Relaxed structures: Na3In

Films of Na3In with (100) faces were cut to different thicknesses. Each has the bulk's composition, and bare surfaces. The in-plane lattice was held at the bulk's, and all atoms relaxed.

Na3In (I4/mmm), relaxed in PBEsol (GPAW):
{"group": "I4/mmm", "cell": {"a": 4.822, "c": 9.796}, "sites": [["In", "2a", 0, 0, 0], ["Na", "2b", 0, 0, 0.5], ["Na", "4d", 0, 0.5, 0.25]]}

The (100) surface of Na3In (I4/mmm), 4.8 Å film, relaxed in PBEsol (GPAW):
8
Lattice="4.8217 0 0 0 9.7974 0 0 0 15.4173" pbc="T T F"
Na 2.411 0 5.743
Na 0 2.968 6.405
Na 0 6.83 6.405
In 2.411 4.899 7.561
In 0 0 7.856
Na 2.411 1.931 9.012
Na 2.411 7.866 9.012
Na 0 4.899 9.674

The (100) surface of Na3In (I4/mmm), 7.3 Å film, relaxed in PBEsol (GPAW):
12
Lattice="4.8217 0 0 0 9.7974 0 0 0 17.8347" pbc="T T F"
Na 0 2.83 6.149
Na 0 6.967 6.149
Na 2.411 0 6.57
In 2.411 4.899 6.848
In 0 0 8.917
Na 2.411 2.381 8.917
Na 0 4.899 8.917
Na 2.411 7.417 8.917
In 2.411 4.899 10.986
Na 2.411 0 11.265
Na 0 2.83 11.685
Na 0 6.967 11.685

The (100) surface of Na3In (I4/mmm), 9.7 Å film, relaxed in PBEsol (GPAW):
16
Lattice="4.8217 0 0 0 9.7974 0 0 0 20.252" pbc="T T F"
Na 0 2.801 6.276
Na 0 6.997 6.276
Na 2.411 0 6.614
In 2.411 4.899 6.926
In 0 0 8.896
Na 2.411 2.392 8.901
Na 2.411 7.405 8.901
Na 0 4.899 9.084
Na 2.411 0 11.168
Na 0 2.506 11.351
In 2.411 4.899 11.356
Na 0 7.291 11.351
In 0 0 13.326
Na 0 4.899 13.638
Na 2.411 2.098 13.976
Na 2.411 7.699 13.976
